Relaxed structures: C

Shear strain was applied to pure C between [11-20] and [0001]. The strain is the decrease of the right angle between them, in hundredths of a radian. Only the atoms relaxed in the strained cells.

C (P63/mmc), relaxed in BEEF-vdW (VASP) (doubtful: it relaxed to a cell whose proportions differ from the given one's by over 8%):
{"group": "P6_3/mmc", "cell": {"a": 2.466, "c": 7.316}, "sites": [["C", "2b", 0, 0, 0.25], ["C", "2c", "1/3", "2/3", 0.25]]}

C (P63/mmc), +1.2% shear strain between [11-20] and [0001], relaxed in r2SCAN+rVV10 (our DFT code):
{"group": "C2/c", "cell": {"a": 2.455, "b": 4.253, "c": 6.674, "beta": 90.69}, "sites": [["C", "4e", 0, 0.0001, 0.25], ["C", "4e", 0, 0.3332, 0.75]]}

C (P63/mmc), +1.2% shear strain between [11-20] and [0001], relaxed in rVV10 (VASP):
{"group": "C2/c", "cell": {"a": 2.471, "b": 4.28, "c": 6.704, "beta": 90.69}, "sites": [["C", "4e", 0, 0, 0.25], ["C", "4e", 0, 0.3333, 0.75]]}

C (P63/mmc), +1.2% shear strain between [11-20] and [0001], relaxed in BEEF-vdW (VASP) (doubtful: it relaxed to a cell whose proportions differ from the given one's by over 8%):
{"group": "C2/c", "cell": {"a": 2.466, "b": 4.271, "c": 7.315, "beta": 90.69}, "sites": [["C", "4e", 0, 0.0001, 0.25], ["C", "4e", 0, 0.3332, 0.75]]}

C (P63/mmc), +1.2% shear strain between [11-20] and [0001], relaxed in LDA (our DFT code):
{"group": "C2/c", "cell": {"a": 2.445, "b": 4.235, "c": 6.642, "beta": 90.69}, "sites": [["C", "4e", 0, 0.0001, 0.25], ["C", "4e", 0, 0.3332, 0.75]]}

C (P63/mmc), +2.4% shear strain between [11-20] and [0001], relaxed in r2SCAN+rVV10 (our DFT code):
{"group": "C2/c", "cell": {"a": 2.455, "b": 4.253, "c": 6.674, "beta": 91.38}, "sites": [["C", "4e", 0, 0.0004, 0.25], ["C", "4e", 0, 0.333, 0.75]]}

C (P63/mmc), +2.4% shear strain between [11-20] and [0001], relaxed in rVV10 (VASP):
{"group": "C2/c", "cell": {"a": 2.471, "b": 4.28, "c": 6.705, "beta": 91.38}, "sites": [["C", "4e", 0, 0.0002, 0.25], ["C", "4e", 0, 0.3331, 0.75]]}

C (P63/mmc), +2.4% shear strain between [11-20] and [0001], relaxed in BEEF-vdW (VASP) (doubtful: it relaxed to a cell whose proportions differ from the given one's by over 8%):
{"group": "C2/c", "cell": {"a": 2.466, "b": 4.271, "c": 7.316, "beta": 91.38}, "sites": [["C", "4e", 0, 0.0004, 0.25], ["C", "4e", 0, 0.3329, 0.75]]}

C (P63/mmc), +2.4% shear strain between [11-20] and [0001], relaxed in LDA (our DFT code):
{"group": "C2/c", "cell": {"a": 2.445, "b": 4.235, "c": 6.642, "beta": 91.38}, "sites": [["C", "4e", 0, 0.0005, 0.25], ["C", "4e", 0, 0.3328, 0.75]]}

C (P63/mmc), +3.6% shear strain between [11-20] and [0001], relaxed in r2SCAN+rVV10 (our DFT code):
{"group": "C2/c", "cell": {"a": 2.456, "b": 4.253, "c": 6.675, "beta": 92.06}, "sites": [["C", "4e", 0, 0.0008, 0.25], ["C", "4e", 0, 0.3325, 0.75]]}

C (P63/mmc), +3.6% shear strain between [11-20] and [0001], relaxed in rVV10 (VASP):
{"group": "C2/c", "cell": {"a": 2.471, "b": 4.28, "c": 6.705, "beta": 92.06}, "sites": [["C", "4e", 0, 0.0004, 0.25], ["C", "4e", 0, 0.3329, 0.75]]}

C (P63/mmc), +3.6% shear strain between [11-20] and [0001], relaxed in BEEF-vdW (VASP) (doubtful: it relaxed to a cell whose proportions differ from the given one's by over 8%):
{"group": "C2/c", "cell": {"a": 2.467, "b": 4.271, "c": 7.316, "beta": 92.07}, "sites": [["C", "4e", 0, 0.0009, 0.25], ["C", "4e", 0, 0.3324, 0.75]]}

C (P63/mmc), +3.6% shear strain between [11-20] and [0001], relaxed in LDA (our DFT code):
{"group": "C2/c", "cell": {"a": 2.445, "b": 4.235, "c": 6.643, "beta": 92.06}, "sites": [["C", "4e", 0, 0.0011, 0.25], ["C", "4e", 0, 0.3322, 0.75]]}
